AlNbAs2O (Ama2)

This crystal was modelled from AlNbN2O (Cc; itself made from Si2N2O by substitution) by replacing N by As.

PBEsol: plane-wave DFT (VASP), gave the structure
SevenNet-l3i5: machine-learned potential, relaxed for itself

Computing times, on virtual CPUs of a shared server
Method | k-points | One run
PBEsol (VASP) | 5×5×5 | 5.3 min on 1 CPU
LAK (VASP) | 5×5×5 | 2.6 min on 6 CPUs
SevenNet-l3i5 | n/a | under 1 s on 1 CPU
One run is the wall time to compute the 10-atom cell from scratch, at fixed geometry with those k-points, plus any analysis of its bands, orbitals and charges, which differs between methods.

An atom moved by 1.0 Å as the cell relaxed, so its bonds may not be those that it was built with. The cell's proportions changed by 32% as it relaxed. The density of states is a broadened average over interpolated bands, and can be 20% or more from the value at the Fermi level itself.

The crystal is orthorhombic (Ama2). Its primitive cell in POSCAR format:
AlNbAs2O
1.0
6.1579 -3.6072 0.0078
6.1579 3.6072 0.0078
-0.0066 0 5.0943
As O Al Nb
4 2 2 2
Direct
0.0047 0.3424 0.6986
0.0324 0.6317 0.1985
0.3424 0.0047 0.1986
0.6317 0.0324 0.6985
0.7724 0.2247 0.1985
0.2247 0.7724 0.6985
0.9694 0.308 0.1986
0.308 0.9694 0.6986
0.0085 0.7059 0.6986
0.7059 0.0085 0.1986

Method | Formation energy (eV/atom) | Volume per atom (Å³) | Density of states at E_F (states/eV per atom)
PBEsol | −0.754 | 22.63 | 0.42
SevenNet-l3i5 | −0.786 | 23.70 | n/a

It has no band gap in PBEsol, and the states at the Fermi level are mainly As p and Nb d. With 7×7×7 k-points in place of 5×5×5, PBEsol gives a density of states at E_F of 0.49 states/eV per atom.

At 0 K, SevenNet-l3i5 finds it unstable against strain.